Relaxed structures: TiTe

In TiTe, a fraction x of the Ti atoms was replaced by Hf. Every composition used one cell of 12 atoms with 6 of these sites, and the atoms and the lattice relaxed.

TiTe (P-6m2), relaxed in r2SCAN+rVV10+SOC:
{"group": "P-6m2", "cell": {"a": 3.654, "c": 3.63}, "sites": [["Te", "1d", "1/3", "2/3", 0.5], ["Ti", "1a", 0, 0, 0]]}

TiTe (P-6m2), relaxed in HSE06:
{"group": "P-6m2", "cell": {"a": 3.632, "c": 3.613}, "sites": [["Te", "1d", "1/3", "2/3", 0.5], ["Ti", "1a", 0, 0, 0]]}

HfTi2Te3 (P-62c), relaxed in PBEsol:
{"group": "P-62c", "cell": {"a": 6.323, "c": 7.383}, "sites": [["Hf", "2c", "1/3", "2/3", 0.25], ["Te", "6g", 0, 0.6723, 0], ["Ti", "2b", 0, 0, 0.25], ["Ti", "2d", "1/3", "2/3", 0.75]]}

HfTi2Te3 (P-62c), relaxed in r2SCAN+rVV10+SOC:
{"group": "P-62c", "cell": {"a": 6.394, "c": 7.401}, "sites": [["Hf", "2c", "1/3", "2/3", 0.25], ["Te", "6g", 0, 0.6717, 0], ["Ti", "2b", 0, 0, 0.25], ["Ti", "2d", "1/3", "2/3", 0.75]]}

HfTi2Te3 (P-62c), relaxed in HSE06:
{"group": "P-62c", "cell": {"a": 6.376, "c": 7.382}, "sites": [["Hf", "2d", "1/3", "2/3", 0.75], ["Te", "6g", 0, 0.6726, 0], ["Ti", "2b", 0, 0, 0.25], ["Ti", "2c", "1/3", "2/3", 0.25]]}

HfTiTe2 (P-62m), relaxed in PBEsol:
{"group": "P-62m", "cell": {"a": 6.347, "c": 7.466}, "sites": [["Hf", "1b", 0, 0, 0.5], ["Hf", "2c", "1/3", "2/3", 0], ["Te", "6i", 0, 0.6658, 0.2538], ["Ti", "1a", 0, 0, 0], ["Ti", "2d", "1/3", "2/3", 0.5]]}

HfTiTe2 (P-62m), relaxed in r2SCAN+rVV10+SOC:
{"group": "P-62m", "cell": {"a": 6.418, "c": 7.475}, "sites": [["Hf", "1b", 0, 0, 0.5], ["Hf", "2c", "1/3", "2/3", 0], ["Te", "6i", 0, 0.3341, 0.2534], ["Ti", "1a", 0, 0, 0], ["Ti", "2d", "1/3", "2/3", 0.5]]}

HfTiTe2 (P-62m), relaxed in HSE06:
{"group": "P-62m", "cell": {"a": 6.409, "c": 7.463}, "sites": [["Hf", "1b", 0, 0, 0.5], ["Hf", "2c", "1/3", "2/3", 0], ["Te", "6i", 0, 0.3344, 0.254], ["Ti", "1a", 0, 0, 0], ["Ti", "2d", "1/3", "2/3", 0.5]]}

Hf5TiTe6 (P-62m), relaxed in PBEsol:
{"group": "P-62m", "cell": {"a": 6.378, "c": 7.616}, "sites": [["Hf", "1a", 0, 0, 0], ["Hf", "2c", "1/3", "2/3", 0], ["Hf", "2d", "1/3", "2/3", 0.5], ["Te", "6i", 0, 0.3287, 0.2535], ["Ti", "1b", 0, 0, 0.5]]}

Hf5TiTe6 (P-62m), relaxed in r2SCAN+rVV10+SOC:
{"group": "P-62m", "cell": {"a": 6.445, "c": 7.615}, "sites": [["Hf", "1a", 0, 0, 0], ["Hf", "2c", "1/3", "2/3", 0], ["Hf", "2d", "1/3", "2/3", 0.5], ["Te", "6i", 0, 0.3292, 0.2532], ["Ti", "1b", 0, 0, 0.5]]}

Hf5TiTe6 (P-62m), relaxed in HSE06:
{"group": "P-62m", "cell": {"a": 6.449, "c": 7.613}, "sites": [["Hf", "1a", 0, 0, 0], ["Hf", "2c", "1/3", "2/3", 0], ["Hf", "2d", "1/3", "2/3", 0.5], ["Te", "6i", 0, 0.3287, 0.2536], ["Ti", "1b", 0, 0, 0.5]]}

HfTe (P-6m2), relaxed in r2SCAN:
{"group": "P-6m2", "cell": {"a": 3.751, "c": 3.849}, "sites": [["Hf", "1a", 0, 0, 0], ["Te", "1d", "1/3", "2/3", 0.5]]}

HfTe (P-6m2), relaxed in PBEsol:
{"group": "P-6m2", "cell": {"a": 3.687, "c": 3.852}, "sites": [["Hf", "1a", 0, 0, 0], ["Te", "1d", "1/3", "2/3", 0.5]]}

HfTe (P-6m2), relaxed in r2SCAN+rVV10+SOC:
{"group": "P-6m2", "cell": {"a": 3.726, "c": 3.847}, "sites": [["Hf", "1a", 0, 0, 0], ["Te", "1d", "1/3", "2/3", 0.5]]}

HfTe (P-6m2), relaxed in HSE06:
{"group": "P-6m2", "cell": {"a": 3.731, "c": 3.849}, "sites": [["Hf", "1a", 0, 0, 0], ["Te", "1d", "1/3", "2/3", 0.5]]}
